Relaxed structures: BaPbAl4Te8

Biaxial strain was applied to BaPbAl4Te8 in the (001) plane. Positive strain is tensile. The atoms and the rest of the lattice relaxed, so that the only stress is the imposed one.

BaPbAl4Te8 (P422), -3% biaxial strain in the (001) plane, relaxed in PBE (GPAW):
{"group": "P422", "cell": {"a": 8.211, "c": 6.841}, "sites": [["Al", "2e", 0, 0.5, 0], ["Al", "2f", 0, 0.5, 0.5], ["Ba", "1a", 0, 0, 0], ["Pb", "1c", 0.5, 0.5, 0], ["Te", "8p", 0.1815, 0.3319, 0.2497]]}

BaPbAl4Te8 (P422), -1.5% biaxial strain in the (001) plane, relaxed in PBE (GPAW):
{"group": "P422", "cell": {"a": 8.338, "c": 6.795}, "sites": [["Al", "2e", 0, 0.5, 0], ["Al", "2f", 0, 0.5, 0.5], ["Ba", "1a", 0, 0, 0], ["Pb", "1c", 0.5, 0.5, 0], ["Te", "8p", 0.1798, 0.3336, 0.249]]}

BaPbAl4Te8 (P422), +1.5% biaxial strain in the (001) plane, relaxed in PBE (GPAW):
{"group": "P422", "cell": {"a": 8.592, "c": 6.707}, "sites": [["Al", "2e", 0, 0.5, 0], ["Al", "2f", 0, 0.5, 0.5], ["Ba", "1a", 0, 0, 0], ["Pb", "1c", 0.5, 0.5, 0], ["Te", "8p", 0.1762, 0.3367, 0.2478]]}

BaPbAl4Te8 (P422), +3% biaxial strain in the (001) plane, relaxed in PBE (GPAW):
{"group": "P422", "cell": {"a": 8.719, "c": 6.665}, "sites": [["Al", "2e", 0, 0.5, 0], ["Al", "2f", 0, 0.5, 0.5], ["Ba", "1a", 0, 0, 0], ["Pb", "1c", 0.5, 0.5, 0], ["Te", "8p", 0.1744, 0.3382, 0.2473]]}

BaPbAl4Te8 (P422), +3% biaxial strain in the (001) plane, other dimensions held, relaxed in PBE (GPAW):
{"group": "P422", "cell": {"a": 8.719, "c": 6.747}, "sites": [["Al", "2e", 0, 0.5, 0], ["Al", "2f", 0, 0.5, 0.5], ["Ba", "1a", 0, 0, 0], ["Pb", "1c", 0.5, 0.5, 0], ["Te", "8p", 0.1736, 0.339, 0.2468]]}
